Relaxed structures: Sc4Ir3

In Sc4Ir3, one Sc atom in 16 (7-fold site) was replaced by Ti, Nb or La. All runs used one cell of 28 atoms, in which the atoms and the lattice relaxed.

Sc4Ir3 (R-3m), relaxed in HSE03:
{"group": "R-3m", "cell": {"a": 4.514, "c": 22.112}, "sites": [["Ir", "3a", 0, 0, 0], ["Ir", "6c", 0, 0, 0.2517], ["Sc", "6c", 0, 0, 0.1269], ["Sc", "6c", 0, 0, 0.3782]]}

Ti substituting for Sc (7-fold site) in Sc4Ir3 (R-3m), 1 in 16, relaxed in r2SCAN:
{"group": "R3m", "cell": {"a": 8.998, "c": 22.094}, "sites": [["Ir", "3a", 0, 0, 0.2511], ["Ir", "3a", 0, 0, 0.7471], ["Ir", "3a", 0, 0, 0.9987], ["Ir", "9b", 0.0091, 0.5046, 0.2525], ["Ir", "9b", 0.1673, 0.3346, 0.0818], ["Ir", "9b", 0.1705, 0.3411, 0.3326], ["Sc", "3a", 0, 0, 0.1271], ["Sc", "3a", 0, 0, 0.3775], ["Sc", "3a", 0, 0, 0.8732], ["Sc", "9b", 0.1669, 0.3337, 0.955], ["Sc", "9b", 0.1669, 0.3338, 0.4602], ["Sc", "9b", 0.1672, 0.3343, 0.7117], ["Sc", "9b", 0.1685, 0.3371, 0.2066], ["Ti", "3a", 0, 0, 0.6247]]}

Ti substituting for Sc (7-fold site) in Sc4Ir3 (R-3m), 1 in 16, relaxed in PBEsol:
{"group": "R3m", "cell": {"a": 8.943, "c": 21.876}, "sites": [["Ir", "3a", 0, 0, 0.2485], ["Ir", "3a", 0, 0, 0.5013], ["Ir", "3a", 0, 0, 0.7533], ["Ir", "9b", 0.0012, 0.5006, 0.7519], ["Ir", "9b", 0.0073, 0.5036, 0.5007], ["Ir", "9b", 0.1712, 0.3423, 0.5805], ["Sc", "3a", 0, 0, 0.1224], ["Sc", "3a", 0, 0, 0.3727], ["Sc", "3a", 0, 0, 0.6269], ["Sc", "9b", 0.0003, 0.5001, 0.373], ["Sc", "9b", 0.0003, 0.5002, 0.8786], ["Sc", "9b", 0.0012, 0.5006, 0.1214], ["Sc", "9b", 0.0035, 0.5018, 0.627], ["Ti", "3a", 0, 0, 0.8754]]}

Ti substituting for Sc (7-fold site) in Sc4Ir3 (R-3m), 1 in 16, relaxed in HSE06:
{"group": "R3m", "cell": {"a": 8.984, "c": 22.089}, "sites": [["Ir", "3a", 0, 0, 0.2481], ["Ir", "3a", 0, 0, 0.5014], ["Ir", "3a", 0, 0, 0.7538], ["Ir", "9b", 0.0012, 0.5006, 0.7522], ["Ir", "9b", 0.0077, 0.5039, 0.5008], ["Ir", "9b", 0.1715, 0.343, 0.5801], ["Sc", "3a", 0, 0, 0.122], ["Sc", "3a", 0, 0, 0.3728], ["Sc", "3a", 0, 0, 0.6268], ["Sc", "9b", 0.0003, 0.5002, 0.8788], ["Sc", "9b", 0.0008, 0.5004, 0.1214], ["Sc", "9b", 0.001, 0.5005, 0.3731], ["Sc", "9b", 0.0042, 0.5021, 0.6268], ["Ti", "3a", 0, 0, 0.8759]]}

Nb substituting for Sc (7-fold site) in Sc4Ir3 (R-3m), 1 in 16, relaxed in r2SCAN:
{"group": "R3m", "cell": {"a": 9.021, "c": 22.111}, "sites": [["Ir", "3a", 0, 0, 0.2487], ["Ir", "3a", 0, 0, 0.5021], ["Ir", "3a", 0, 0, 0.7534], ["Ir", "9b", 0.0013, 0.5006, 0.7516], ["Ir", "9b", 0.0069, 0.5035, 0.5005], ["Ir", "9b", 0.1717, 0.3433, 0.5807], ["Nb", "3a", 0, 0, 0.8764], ["Sc", "3a", 0, 0, 0.1222], ["Sc", "3a", 0, 0, 0.3735], ["Sc", "3a", 0, 0, 0.6271], ["Sc", "9b", 0.0005, 0.5002, 0.8781], ["Sc", "9b", 0.0026, 0.5013, 0.1208], ["Sc", "9b", 0.167, 0.3341, 0.7063], ["Sc", "9b", 0.1673, 0.3346, 0.9608]]}

Nb substituting for Sc (7-fold site) in Sc4Ir3 (R-3m), 1 in 16, relaxed in PBEsol:
{"group": "R3m", "cell": {"a": 8.965, "c": 21.902}, "sites": [["Ir", "3a", 0, 0, 0.2483], ["Ir", "3a", 0, 0, 0.5021], ["Ir", "3a", 0, 0, 0.7536], ["Ir", "9b", 0.0013, 0.5007, 0.752], ["Ir", "9b", 0.0063, 0.5031, 0.5005], ["Ir", "9b", 0.1715, 0.343, 0.5804], ["Nb", "3a", 0, 0, 0.8764], ["Sc", "3a", 0, 0, 0.122], ["Sc", "3a", 0, 0, 0.3734], ["Sc", "3a", 0, 0, 0.6272], ["Sc", "9b", 0.0004, 0.5002, 0.8784], ["Sc", "9b", 0.0026, 0.5013, 0.1206], ["Sc", "9b", 0.1671, 0.3342, 0.7062], ["Sc", "9b", 0.1673, 0.3347, 0.9609]]}

Nb substituting for Sc (7-fold site) in Sc4Ir3 (R-3m), 1 in 16, relaxed in HSE06:
{"group": "R3m", "cell": {"a": 9.009, "c": 22.082}, "sites": [["Ir", "3a", 0, 0, 0.2457], ["Ir", "3a", 0, 0, 0.4979], ["Ir", "3a", 0, 0, 0.7521], ["Ir", "9b", 0.0107, 0.5053, 0.7534], ["Ir", "9b", 0.1673, 0.3346, 0.581], ["Ir", "9b", 0.1702, 0.3404, 0.8328], ["Nb", "3a", 0, 0, 0.1232], ["Sc", "3a", 0, 0, 0.3729], ["Sc", "3a", 0, 0, 0.6265], ["Sc", "3a", 0, 0, 0.8782], ["Sc", "9b", 0.0003, 0.5001, 0.6271], ["Sc", "9b", 0.001, 0.5005, 0.3725], ["Sc", "9b", 0.1669, 0.3337, 0.4548], ["Sc", "9b", 0.1679, 0.3357, 0.2128]]}

La substituting for Sc (7-fold site) in Sc4Ir3 (R-3m), 1 in 16, relaxed in r2SCAN:
{"group": "R3m", "cell": {"a": 9.124, "c": 22.14}, "sites": [["Ir", "3a", 0, 0, 0.2499], ["Ir", "3a", 0, 0, 0.7485], ["Ir", "3a", 0, 0, 0.9992], ["Ir", "9b", 0.0101, 0.505, 0.7499], ["Ir", "9b", 0.1675, 0.335, 0.5839], ["Ir", "9b", 0.1707, 0.3414, 0.3321], ["La", "3a", 0, 0, 0.3847], ["Sc", "3a", 0, 0, 0.1269], ["Sc", "3a", 0, 0, 0.6208], ["Sc", "3a", 0, 0, 0.8751], ["Sc", "9b", 0.0027, 0.5013, 0.6208], ["Sc", "9b", 0.1669, 0.3337, 0.7098], ["Sc", "9b", 0.1673, 0.3346, 0.2067], ["Sc", "9b", 0.1746, 0.3492, 0.4618]]}

La substituting for Sc (7-fold site) in Sc4Ir3 (R-3m), 1 in 16, relaxed in PBEsol:
{"group": "R3m", "cell": {"a": 9.062, "c": 21.923}, "sites": [["Ir", "3a", 0, 0, 0.248], ["Ir", "3a", 0, 0, 0.4992], ["Ir", "3a", 0, 0, 0.7504], ["Ir", "9b", 0.0097, 0.5048, 0.2494], ["Ir", "9b", 0.1674, 0.3348, 0.0843], ["Ir", "9b", 0.1703, 0.3405, 0.8322], ["La", "3a", 0, 0, 0.8847], ["Sc", "3a", 0, 0, 0.1205], ["Sc", "3a", 0, 0, 0.3749], ["Sc", "3a", 0, 0, 0.6271], ["Sc", "9b", 0.0025, 0.5012, 0.1206], ["Sc", "9b", 0.1668, 0.3337, 0.2101], ["Sc", "9b", 0.1672, 0.3344, 0.7066], ["Sc", "9b", 0.1742, 0.3485, 0.9618]]}

La substituting for Sc (7-fold site) in Sc4Ir3 (R-3m), 1 in 16, relaxed in HSE06:
{"group": "R3m", "cell": {"a": 9.115, "c": 22.108}, "sites": [["Ir", "3a", 0, 0, 0.2506], ["Ir", "3a", 0, 0, 0.7478], ["Ir", "3a", 0, 0, 0.9991], ["Ir", "9b", 0.0097, 0.5048, 0.7491], ["Ir", "9b", 0.1674, 0.3349, 0.5847], ["Ir", "9b", 0.1704, 0.3408, 0.3322], ["La", "3a", 0, 0, 0.3851], ["Sc", "3a", 0, 0, 0.1268], ["Sc", "3a", 0, 0, 0.6204], ["Sc", "3a", 0, 0, 0.8752], ["Sc", "9b", 0.0026, 0.5013, 0.6203], ["Sc", "9b", 0.1668, 0.3335, 0.7101], ["Sc", "9b", 0.1676, 0.3352, 0.2065], ["Sc", "9b", 0.175, 0.3501, 0.4622]]}

La substituting for Sc (7-fold site) in Sc4Ir3 (R-3m), 1 in 16, relaxed in HSE03:
{"group": "R3m", "cell": {"a": 9.123, "c": 22.115}, "sites": [["Ir", "3a", 0, 0, 0.2505], ["Ir", "3a", 0, 0, 0.7479], ["Ir", "3a", 0, 0, 0.9991], ["Ir", "9b", 0.01, 0.505, 0.7492], ["Ir", "9b", 0.1674, 0.3349, 0.5846], ["Ir", "9b", 0.1705, 0.341, 0.3322], ["La", "3a", 0, 0, 0.3851], ["Sc", "3a", 0, 0, 0.1268], ["Sc", "3a", 0, 0, 0.6205], ["Sc", "3a", 0, 0, 0.8753], ["Sc", "9b", 0.0025, 0.5012, 0.6204], ["Sc", "9b", 0.1668, 0.3335, 0.71], ["Sc", "9b", 0.1675, 0.335, 0.2065], ["Sc", "9b", 0.175, 0.35, 0.4621]]}
